Computed properties of CdHgI4 (C2/m)

CdHgI4 was built from CdHgCl4 (C2/m; itself made from CdCl2 by substitution) by replacing Cl by I.

How was it computed?
VASP relaxed the cell in PBE+D3(BJ), with PBE PAW potentials (Cd, I, Hg), a 450 eV cutoff, Gaussian smearing of 0.02 eV. That geometry also served for the hybrid PBEsol0 (PySCF). A copy was also relaxed with the machine-learned potential PET-MAD-S 1.6+D3(BJ).

Computing times, on virtual CPUs of a shared server
Method | k-points | One run
PBE+D3(BJ) (VASP) | 7×7×4 | not given
GLLB-SC (GPAW) | 7×7×4 | 7.9 min on 2 CPUs
PBEsol0 (PySCF) | 4×4×2 | not given
PET-MAD-S 1.6+D3(BJ) | n/a | under 1 s on 1 CPU
One run is the wall time to compute the 6-atom cell from scratch, at fixed geometry with those k-points, plus any analysis of its bands, orbitals and charges, which differs between methods.

Spin-orbit coupling is left out of the properties listed below, though the crystal holds Hg and I. The formation energy's elemental references include the I2 molecule.

What does the calculation predict?
Property | Method and value
Band gap (eV) | PBE+D3(BJ) gives 1.09, PBEsol0 gives 2.41
Formation energy (eV/atom) | PBE+D3(BJ) gives −0.689, PET-MAD-S 1.6+D3(BJ) gives −0.760
Volume per atom (Å³) | PBE+D3(BJ) gives 35.91, PET-MAD-S 1.6+D3(BJ) gives 36.05
Bulk modulus (GPa) | PBE+D3(BJ) gives 18
Harmonic-mean electron mass (m_e) | PBE+D3(BJ) gives 0.448
Shear modulus (GPa) | PBE+D3(BJ) gives 7

In PBE+D3(BJ) the gap is indirect; the valence edge is mainly I p; the conduction edge is mainly Hg s and I p.

What is known of its stability?
At 0 K, PBE+D3(BJ) finds no imaginary vibration at the zone centre, though PET-MAD-S 1.6+D3(BJ) finds almost no stiffness against one strain.

Where are the atoms?
The crystal is monoclinic (C2/m). Its primitive cell in extended XYZ format, in Å:
6
Lattice="6.928 -2.1342 0.015 6.928 2.1342 0.015 -1.3201 0 7.2841" pbc="T T T"
I 11.255 0 4.595
I 7.531 0 6.425
I 5.005 0 0.889
I 1.281 0 2.719
Cd 0 0 0
Hg 6.268 0 3.657